Relaxed structures: Ca2P

Films of Ca2P with (11-20) faces were cut to different thicknesses. Each has the bulk's composition, and bare surfaces. The in-plane lattice was held at the bulk's, and all atoms relaxed.

Ca2P (R-3m), relaxed in PBE (GPAW):
{"group": "R-3m", "cell": {"a": 4.217, "c": 20.329}, "sites": [["Ca", "6c", 0, 0, 0.2618], ["P", "3a", 0, 0, 0]]}

The (11-20) surface of Ca2P (R-3m), 6.2 Å film, relaxed in PBE (GPAW):
9
Lattice="7.1999 0.0429 0 -2.5101 6.8581 0 0 0 17.1604" pbc="T T F"
P -1.255 3.429 6.43
Ca 0.957 1.903 6.75
Ca 3.733 4.998 6.75
P 0 0 8.58
Ca 4.958 1.895 8.58
Ca -0.269 5.006 8.58
Ca 0.957 1.903 10.411
Ca 3.733 4.998 10.411
P -1.255 3.429 10.731

The (11-20) surface of Ca2P (R-3m), 10.4 Å film, relaxed in PBE (GPAW):
15
Lattice="7.1999 0.0429 0 -2.5101 6.8581 0 0 0 21.3209" pbc="T T F"
P -1.255 3.429 6.4
Ca 0.947 1.921 6.767
Ca 3.742 4.98 6.767
P 0 0 8.52
Ca 4.977 1.879 8.531
Ca -0.287 5.022 8.531
Ca 0.978 1.677 10.66
P -1.255 3.429 10.66
Ca 3.712 5.224 10.66
P 0 0 12.801
Ca 4.977 1.879 12.79
Ca -0.287 5.022 12.79
Ca 0.947 1.921 14.554
Ca 3.742 4.98 14.554
P -1.255 3.429 14.921

The (11-20) surface of Ca2P (R-3m), 14.6 Å film, relaxed in PBE (GPAW):
21
Lattice="7.1999 0.0429 0 -2.5101 6.8581 0 0 0 25.4813" pbc="T T F"
P -1.255 3.429 6.383
Ca 0.948 1.918 6.725
Ca 3.741 4.983 6.725
P 0 0 8.478
Ca 4.978 1.883 8.513
Ca -0.288 5.019 8.513
Ca 0.96 1.658 10.642
P -1.255 3.429 10.65
Ca 3.73 5.243 10.642
P 0 0 12.741
Ca 4.992 1.818 12.741
Ca -0.302 5.083 12.741
Ca 0.96 1.658 14.839
P -1.255 3.429 14.832
Ca 3.73 5.243 14.839
P 0 0 17.003
Ca 4.978 1.883 16.969
Ca -0.288 5.019 16.969
Ca 0.948 1.918 18.756
Ca 3.741 4.983 18.756
P -1.255 3.429 19.098

The (11-20) surface of Ca2P (R-3m), 18.7 Å film, relaxed in PBE (GPAW):
27
Lattice="7.1999 0.0429 0 -2.5101 6.8581 0 0 0 29.6418" pbc="T T F"
P -1.255 3.429 6.353
Ca 0.951 1.919 6.689
Ca 3.739 4.982 6.689
P 0 0 8.439
Ca 4.978 1.882 8.484
Ca -0.288 5.019 8.484
Ca 0.959 1.655 10.601
P -1.255 3.429 10.627
Ca 3.73 5.246 10.601
P 0 0 12.699
Ca 4.995 1.823 12.723
Ca -0.305 5.078 12.723
Ca 0.943 1.644 14.821
P -1.255 3.429 14.821
Ca 3.747 5.257 14.821
P 0 0 16.943
Ca 4.995 1.823 16.919
Ca -0.305 5.078 16.919
Ca 0.959 1.655 19.04
P -1.255 3.429 19.015
Ca 3.73 5.246 19.04
P 0 0 21.203
Ca 4.978 1.882 21.158
Ca -0.288 5.019 21.158
Ca 0.951 1.919 22.953
Ca 3.739 4.982 22.953
P -1.255 3.429 23.289
